Relaxed structures: Zr3GeN

In Zr3GeN, one Zr atom in 18 (14-fold site) was replaced by Sc, Mo or Hf. All runs used one cell of 30 atoms, in which the atoms and the lattice relaxed.

Zr3GeN (Cmcm), relaxed in r2SCAN+SOC:
{"group": "Cmcm", "cell": {"a": 3.497, "b": 11.186, "c": 8.636}, "sites": [["Ge", "4c", 0, 0.2529, 0.75], ["N", "4a", 0, 0, 0], ["Zr", "4c", 0, 0.0581, 0.25], ["Zr", "8f", 0, 0.3706, 0.0523]]}

Zr3GeN (Cmcm), relaxed in HISS:
{"group": "Cmcm", "cell": {"a": 3.485, "b": 11.115, "c": 8.58}, "sites": [["Ge", "4c", 0, 0.2528, 0.75], ["N", "4a", 0, 0, 0], ["Zr", "4c", 0, 0.0584, 0.25], ["Zr", "8f", 0, 0.3706, 0.0521]]}

Sc substituting for Zr (14-fold site) in Zr3GeN (Cmcm), 1 in 18, relaxed in r2SCAN:
{"group": "Amm2", "cell": {"a": 8.64, "b": 10.461, "c": 11.202}, "sites": [["Ge", "2a", 0, 0, 0.0796], ["Ge", "2b", 0.5, 0, 0.5865], ["Ge", "4d", 0, 0.1675, 0.581], ["Ge", "4e", 0.5, 0.1657, 0.0856], ["N", "4c", 0.2507, 0, 0.3334], ["N", "8f", 0.2501, 0.167, 0.8329], ["Sc", "2b", 0.5, 0, 0.2774], ["Zr", "2a", 0, 0, 0.3926], ["Zr", "4c", 0.1984, 0, 0.704], ["Zr", "4c", 0.3008, 0, 0.9618], ["Zr", "4d", 0, 0.1676, 0.8904], ["Zr", "4e", 0.5, 0.1679, 0.7753], ["Zr", "8f", 0.1988, 0.1654, 0.2045], ["Zr", "8f", 0.3015, 0.1662, 0.4628]]}

Sc substituting for Zr (14-fold site) in Zr3GeN (Cmcm), 1 in 18, relaxed in PBEsol:
{"group": "Amm2", "cell": {"a": 8.605, "b": 10.332, "c": 11.098}, "sites": [["Ge", "2a", 0, 0, 0.0805], ["Ge", "2b", 0.5, 0, 0.5863], ["Ge", "4d", 0, 0.1672, 0.5815], ["Ge", "4e", 0.5, 0.1657, 0.0849], ["N", "4c", 0.251, 0, 0.3334], ["N", "8f", 0.2501, 0.1672, 0.833], ["Sc", "2b", 0.5, 0, 0.2784], ["Zr", "2a", 0, 0, 0.3909], ["Zr", "4c", 0.1993, 0, 0.7044], ["Zr", "4c", 0.2998, 0, 0.9614], ["Zr", "4d", 0, 0.1674, 0.8893], ["Zr", "4e", 0.5, 0.1679, 0.7767], ["Zr", "8f", 0.1996, 0.1656, 0.2047], ["Zr", "8f", 0.3005, 0.1662, 0.4625]]}

Sc substituting for Zr (14-fold site) in Zr3GeN (Cmcm), 1 in 18, relaxed in r2SCAN+SOC:
{"group": "Amm2", "cell": {"a": 8.641, "b": 10.459, "c": 11.203}, "sites": [["Ge", "2a", 0, 0, 0.0797], ["Ge", "2b", 0.5, 0, 0.5866], ["Ge", "4d", 0, 0.1673, 0.5809], ["Ge", "4e", 0.5, 0.1658, 0.0856], ["N", "4c", 0.2507, 0, 0.3333], ["N", "8f", 0.2501, 0.167, 0.833], ["Sc", "2b", 0.5, 0, 0.2772], ["Zr", "2a", 0, 0, 0.3923], ["Zr", "4c", 0.1984, 0, 0.7041], ["Zr", "4c", 0.3009, 0, 0.9619], ["Zr", "4d", 0, 0.1676, 0.8905], ["Zr", "4e", 0.5, 0.168, 0.7755], ["Zr", "8f", 0.1987, 0.1655, 0.2044], ["Zr", "8f", 0.3015, 0.1661, 0.4627]]}

Sc substituting for Zr (14-fold site) in Zr3GeN (Cmcm), 1 in 18, relaxed in HSE06:
{"group": "Amm2", "cell": {"a": 8.613, "b": 10.409, "c": 11.169}, "sites": [["Ge", "2a", 0, 0, 0.0797], ["Ge", "2b", 0.5, 0, 0.5865], ["Ge", "4d", 0, 0.1674, 0.5811], ["Ge", "4e", 0.5, 0.1659, 0.0852], ["N", "4c", 0.2507, 0, 0.3335], ["N", "8f", 0.2501, 0.167, 0.8329], ["Sc", "2b", 0.5, 0, 0.2778], ["Zr", "2a", 0, 0, 0.3922], ["Zr", "4c", 0.1992, 0, 0.7045], ["Zr", "4c", 0.2999, 0, 0.9614], ["Zr", "4d", 0, 0.1676, 0.89], ["Zr", "4e", 0.5, 0.1682, 0.7758], ["Zr", "8f", 0.1995, 0.1654, 0.2049], ["Zr", "8f", 0.3006, 0.1661, 0.4623]]}

Sc substituting for Zr (14-fold site) in Zr3GeN (Cmcm), 1 in 18, relaxed in HISS:
{"group": "Amm2", "cell": {"a": 8.584, "b": 10.418, "c": 11.14}, "sites": [["Ge", "2a", 0, 0, 0.0795], ["Ge", "2b", 0.5, 0, 0.5866], ["Ge", "4d", 0, 0.1675, 0.5812], ["Ge", "4e", 0.5, 0.1658, 0.0853], ["N", "4c", 0.2506, 0, 0.3335], ["N", "8f", 0.2501, 0.1669, 0.8329], ["Sc", "2b", 0.5, 0, 0.2773], ["Zr", "2a", 0, 0, 0.393], ["Zr", "4c", 0.1989, 0, 0.704], ["Zr", "4c", 0.3001, 0, 0.9618], ["Zr", "4d", 0, 0.1678, 0.8905], ["Zr", "4e", 0.5, 0.1683, 0.7752], ["Zr", "8f", 0.1993, 0.1653, 0.2045], ["Zr", "8f", 0.301, 0.1661, 0.4628]]}

Mo substituting for Zr (14-fold site) in Zr3GeN (Cmcm), 1 in 18, relaxed in r2SCAN:
{"group": "Amm2", "cell": {"a": 8.564, "b": 10.411, "c": 11.205}, "sites": [["Ge", "2a", 0, 0, 0.0811], ["Ge", "2b", 0.5, 0, 0.5922], ["Ge", "4d", 0, 0.1674, 0.5788], ["Ge", "4e", 0.5, 0.1637, 0.0918], ["Mo", "2b", 0.5, 0, 0.2727], ["N", "4c", 0.257, 0, 0.3313], ["N", "8f", 0.2504, 0.1675, 0.8337], ["Zr", "2a", 0, 0, 0.3883], ["Zr", "4c", 0.1958, 0, 0.7028], ["Zr", "4c", 0.3043, 0, 0.9632], ["Zr", "4d", 0, 0.1667, 0.8909], ["Zr", "4e", 0.5, 0.1662, 0.7755], ["Zr", "8f", 0.2011, 0.1653, 0.2034], ["Zr", "8f", 0.3076, 0.1649, 0.4622]]}

Mo substituting for Zr (14-fold site) in Zr3GeN (Cmcm), 1 in 18, relaxed in PBEsol:
{"group": "Amm2", "cell": {"a": 8.52, "b": 10.303, "c": 11.094}, "sites": [["Ge", "2a", 0, 0, 0.0826], ["Ge", "2b", 0.5, 0, 0.5913], ["Ge", "4d", 0, 0.167, 0.5797], ["Ge", "4e", 0.5, 0.1637, 0.0908], ["Mo", "2b", 0.5, 0, 0.2733], ["N", "4c", 0.2577, 0, 0.3312], ["N", "8f", 0.2503, 0.167, 0.8338], ["Zr", "2a", 0, 0, 0.3867], ["Zr", "4c", 0.1974, 0, 0.7036], ["Zr", "4c", 0.3031, 0, 0.9628], ["Zr", "4d", 0, 0.1667, 0.8904], ["Zr", "4e", 0.5, 0.1665, 0.7763], ["Zr", "8f", 0.2022, 0.1656, 0.2039], ["Zr", "8f", 0.3066, 0.165, 0.4615]]}

Mo substituting for Zr (14-fold site) in Zr3GeN (Cmcm), 1 in 18, relaxed in r2SCAN+SOC:
{"group": "Amm2", "cell": {"a": 8.565, "b": 10.412, "c": 11.206}, "sites": [["Ge", "2a", 0, 0, 0.0812], ["Ge", "2b", 0.5, 0, 0.5923], ["Ge", "4d", 0, 0.1672, 0.5787], ["Ge", "4e", 0.5, 0.1637, 0.0917], ["Mo", "2b", 0.5, 0, 0.2725], ["N", "4c", 0.257, 0, 0.3312], ["N", "8f", 0.2504, 0.1675, 0.8338], ["Zr", "2a", 0, 0, 0.388], ["Zr", "4c", 0.1959, 0, 0.7029], ["Zr", "4c", 0.3044, 0, 0.9632], ["Zr", "4d", 0, 0.1666, 0.8911], ["Zr", "4e", 0.5, 0.1663, 0.7756], ["Zr", "8f", 0.201, 0.1654, 0.2034], ["Zr", "8f", 0.3076, 0.1649, 0.4622]]}

Mo substituting for Zr (14-fold site) in Zr3GeN (Cmcm), 1 in 18, relaxed in HSE06:
{"group": "Amm2", "cell": {"a": 8.538, "b": 10.358, "c": 11.161}, "sites": [["Ge", "2a", 0, 0, 0.0815], ["Ge", "2b", 0.5, 0, 0.592], ["Ge", "4d", 0, 0.1672, 0.5786], ["Ge", "4e", 0.5, 0.1636, 0.0919], ["Mo", "2b", 0.5, 0, 0.2734], ["N", "4c", 0.2568, 0, 0.3311], ["N", "8f", 0.2504, 0.1674, 0.8338], ["Zr", "2a", 0, 0, 0.3874], ["Zr", "4c", 0.1961, 0, 0.7032], ["Zr", "4c", 0.3042, 0, 0.9629], ["Zr", "4d", 0, 0.1665, 0.8907], ["Zr", "4e", 0.5, 0.1659, 0.7758], ["Zr", "8f", 0.2015, 0.1652, 0.2038], ["Zr", "8f", 0.3075, 0.1649, 0.4618]]}

Mo substituting for Zr (14-fold site) in Zr3GeN (Cmcm), 1 in 18, relaxed in HISS:
{"group": "Amm2", "cell": {"a": 8.512, "b": 10.361, "c": 11.136}, "sites": [["Ge", "2a", 0, 0, 0.0807], ["Ge", "2b", 0.5, 0, 0.5919], ["Ge", "4d", 0, 0.1676, 0.5783], ["Ge", "4e", 0.5, 0.1635, 0.0923], ["Mo", "2b", 0.5, 0, 0.2733], ["N", "4c", 0.2561, 0, 0.3313], ["N", "8f", 0.2504, 0.1676, 0.8337], ["Zr", "2a", 0, 0, 0.3888], ["Zr", "4c", 0.1954, 0, 0.7024], ["Zr", "4c", 0.3046, 0, 0.9632], ["Zr", "4d", 0, 0.1664, 0.891], ["Zr", "4e", 0.5, 0.1655, 0.7752], ["Zr", "8f", 0.201, 0.165, 0.2034], ["Zr", "8f", 0.3077, 0.1651, 0.4624]]}

Hf substituting for Zr (14-fold site) in Zr3GeN (Cmcm), 1 in 18, relaxed in r2SCAN:
{"group": "Amm2", "cell": {"a": 8.622, "b": 10.478, "c": 11.193}, "sites": [["Ge", "2a", 0, 0, 0.0803], ["Ge", "2b", 0.5, 0, 0.5869], ["Ge", "4d", 0, 0.1666, 0.5802], ["Ge", "4e", 0.5, 0.1656, 0.0871], ["Hf", "2b", 0.5, 0, 0.276], ["N", "4c", 0.2526, 0, 0.333], ["N", "8f", 0.2501, 0.1667, 0.8333], ["Zr", "2a", 0, 0, 0.3909], ["Zr", "4c", 0.1977, 0, 0.7038], ["Zr", "4c", 0.3024, 0, 0.9626], ["Zr", "4d", 0, 0.1668, 0.8914], ["Zr", "4e", 0.5, 0.1675, 0.775], ["Zr", "8f", 0.1977, 0.1667, 0.2039], ["Zr", "8f", 0.3031, 0.1667, 0.4628]]}

Hf substituting for Zr (14-fold site) in Zr3GeN (Cmcm), 1 in 18, relaxed in PBEsol:
{"group": "Amm2", "cell": {"a": 8.588, "b": 10.355, "c": 11.084}, "sites": [["Ge", "2a", 0, 0, 0.0811], ["Ge", "2b", 0.5, 0, 0.5862], ["Ge", "4d", 0, 0.1666, 0.5809], ["Ge", "4e", 0.5, 0.1657, 0.0862], ["Hf", "2b", 0.5, 0, 0.2772], ["N", "4c", 0.2522, 0, 0.3331], ["N", "8f", 0.2501, 0.1667, 0.8333], ["Zr", "2a", 0, 0, 0.3899], ["Zr", "4c", 0.1987, 0, 0.7041], ["Zr", "4c", 0.3013, 0, 0.9622], ["Zr", "4d", 0, 0.1668, 0.8902], ["Zr", "4e", 0.5, 0.1675, 0.7761], ["Zr", "8f", 0.1987, 0.1666, 0.2042], ["Zr", "8f", 0.302, 0.1667, 0.4625]]}

Hf substituting for Zr (14-fold site) in Zr3GeN (Cmcm), 1 in 18, relaxed in r2SCAN+SOC:
{"group": "Amm2", "cell": {"a": 8.621, "b": 10.478, "c": 11.192}, "sites": [["Ge", "2a", 0, 0, 0.0804], ["Ge", "2b", 0.5, 0, 0.587], ["Ge", "4d", 0, 0.1666, 0.5802], ["Ge", "4e", 0.5, 0.1656, 0.0871], ["Hf", "2b", 0.5, 0, 0.2759], ["N", "4c", 0.2528, 0, 0.3329], ["N", "8f", 0.2501, 0.1667, 0.8333], ["Zr", "2a", 0, 0, 0.3909], ["Zr", "4c", 0.1977, 0, 0.7038], ["Zr", "4c", 0.3024, 0, 0.9626], ["Zr", "4d", 0, 0.1668, 0.8914], ["Zr", "4e", 0.5, 0.1675, 0.775], ["Zr", "8f", 0.1977, 0.1667, 0.2038], ["Zr", "8f", 0.3031, 0.1666, 0.4628]]}

Hf substituting for Zr (14-fold site) in Zr3GeN (Cmcm), 1 in 18, relaxed in HSE06:
{"group": "Amm2", "cell": {"a": 8.596, "b": 10.437, "c": 11.15}, "sites": [["Ge", "2a", 0, 0, 0.0806], ["Ge", "2b", 0.5, 0, 0.5867], ["Ge", "4d", 0, 0.1665, 0.5804], ["Ge", "4e", 0.5, 0.166, 0.0865], ["Hf", "2b", 0.5, 0, 0.276], ["N", "4c", 0.252, 0, 0.3331], ["N", "8f", 0.2501, 0.1667, 0.8333], ["Zr", "2a", 0, 0, 0.3908], ["Zr", "4c", 0.1983, 0, 0.7044], ["Zr", "4c", 0.3017, 0, 0.9622], ["Zr", "4d", 0, 0.1668, 0.8912], ["Zr", "4e", 0.5, 0.1675, 0.7753], ["Zr", "8f", 0.1982, 0.1667, 0.2043], ["Zr", "8f", 0.3023, 0.1666, 0.4623]]}

Hf substituting for Zr (14-fold site) in Zr3GeN (Cmcm), 1 in 18, relaxed in HISS:
{"group": "Amm2", "cell": {"a": 8.569, "b": 10.442, "c": 11.122}, "sites": [["Ge", "2a", 0, 0, 0.0804], ["Ge", "2b", 0.5, 0, 0.587], ["Ge", "4d", 0, 0.1665, 0.5802], ["Ge", "4e", 0.5, 0.1661, 0.0867], ["Hf", "2b", 0.5, 0, 0.2753], ["N", "4c", 0.2521, 0, 0.333], ["N", "8f", 0.2501, 0.1667, 0.8334], ["Zr", "2a", 0, 0, 0.3912], ["Zr", "4c", 0.198, 0, 0.7039], ["Zr", "4c", 0.3021, 0, 0.9627], ["Zr", "4d", 0, 0.1669, 0.8917], ["Zr", "4e", 0.5, 0.1675, 0.7749], ["Zr", "8f", 0.1978, 0.1667, 0.2038], ["Zr", "8f", 0.3027, 0.1666, 0.4628]]}
